Monoclinic Cu2CeYSe4 from first principles

Cu2CeYSe4 was derived from Na2CeYSe4 (C2/m; itself made from NaCeS2 by substitution) by replacing Na by Cu.

Method
The geometry is from PBEsol (420 eV cutoff) under symmetry constraints. Values from the machine-learned potential MACE-MPA-0 follow a separate relaxation.

Computing times, on virtual CPUs of a shared Intel Xeon (Granite Rapids) server
Method | k-points | One run
PBEsol | 9×9×5 | 1.9 min on 8 CPUs
MACE-MPA-0 | n/a | under 1 s on 1 CPU
One run is the wall time to compute the 8-atom cell from scratch, at fixed geometry with those k-points, plus any analysis of its bands, orbitals and charges, which differs between methods.

An atom moved by 1.2 Å as the cell relaxed, so its bonds may not be those that it was built with. A machine-learned potential finds that this structure, once disturbed, distorts and gains at least 76 meV per atom. Bulk Cu2CeYSe4 was computed with parallel spins. At its relaxed geometry under PBEsol, the lower of two antiparallel starts ends about 15 meV per magnetic atom higher, and no other order was tried. A review of the runs doubts the spin moment per atom from PBEsol, as the smearing may have much effect on the result.

Structure
{"space_group": "C2/m (No. 12)", "abc_angstrom": [13.012, 4.038, 7.127], "angles": [90, 97.75, 90], "sites": [["Cu", "4i", 0.6588, 0, 0.1959], ["Se", "4i", 0.1339, 0, 0.3605], ["Se", "4i", 0.3718, 0, 0.1364], ["Y", "2a", 0, 0, 0], ["Ce", "2d", 0, 0.5, 0.5]]}

Properties
Formation energy (eV/atom): PBEsol gives −1.092, MACE-MPA-0 gives −1.149
Spin moment per atom (μB): PBEsol gives 0.12
Volume per atom (Å³): PBEsol gives 23.19, MACE-MPA-0 gives 25.98

It has no band gap in PBEsol.

Stability
At 0 K, MACE-MPA-0 finds it unstable against strain.